Relaxed structures: TiSiO4

In TiSiO4, one Ti atom in 4 was replaced by Al, Ga or Sb. All runs used one cell of 24 atoms, in which the atoms and the lattice relaxed.

Al substituting for Ti in TiSiO4 (F-43m), 1 in 4, spin-polarized, relaxed in PBEsol (Quantum ESPRESSO):
{"group": "P-43m", "cell": {"a": 7.859}, "sites": [["Al", "1b", 0.5, 0.5, 0.5], ["O", "4e", 0.3722, 0.3722, 0.6278], ["O", "12i", 0.1325, 0.1325, 0.6305], ["Si", "4e", 0.2551, 0.2551, 0.7449], ["Ti", "3d", 0, 0, 0.5]]}

Ga substituting for Ti in TiSiO4 (F-43m), 1 in 4, spin-polarized, relaxed in PBEsol (Quantum ESPRESSO):
{"group": "P-43m", "cell": {"a": 7.898}, "sites": [["Ga", "1b", 0.5, 0.5, 0.5], ["O", "4e", 0.3682, 0.3682, 0.6318], ["O", "12i", 0.1305, 0.1305, 0.6329], ["Si", "4e", 0.252, 0.252, 0.748], ["Ti", "3d", 0, 0, 0.5]]}

Sb substituting for Ti in TiSiO4 (F-43m), 1 in 4, spin-polarized, relaxed in PBEsol (Quantum ESPRESSO) (doubtful):
{"group": "R3", "cell": {"a": 11.075, "c": 13.067}, "sites": [["O", "3a", 0, 0, 0.6379], ["O", "9b", 0.0285, 0.2832, 0.1206], ["O", "9b", 0.0757, 0.1598, 0.8043], ["O", "9b", 0.1145, 0.6777, 0.7603], ["O", "9b", 0.1744, 0.7042, 0.154], ["O", "9b", 0.1861, 0.8023, 0.9623], ["Sb", "3a", 0, 0, 0.4916], ["Si", "3a", 0, 0, 0.7613], ["Si", "9b", 0.1517, 0.8125, 0.0821], ["Ti", "9b", 0.1595, 0.3442, 0.8282]]}
